Relaxed structures: BiFeO3

In BiFeO3, every O atom was replaced by S or Se. Each began in the structure of BiFeO3, and the atoms and the lattice relaxed within its symmetry.

BiFeS3 (R3m), spin-polarized, unstable to distortion according to a learned potential, relaxed in PBEsol (VASP):
{"group": "R3m", "cell": {"a": 6.481, "c": 8.155}, "sites": [["Bi", "3a", 0, 0, 0.5193], ["Fe", "3a", 0, 0, 0.948], ["S", "9b", 0.0133, 0.5066, 0.42]]}
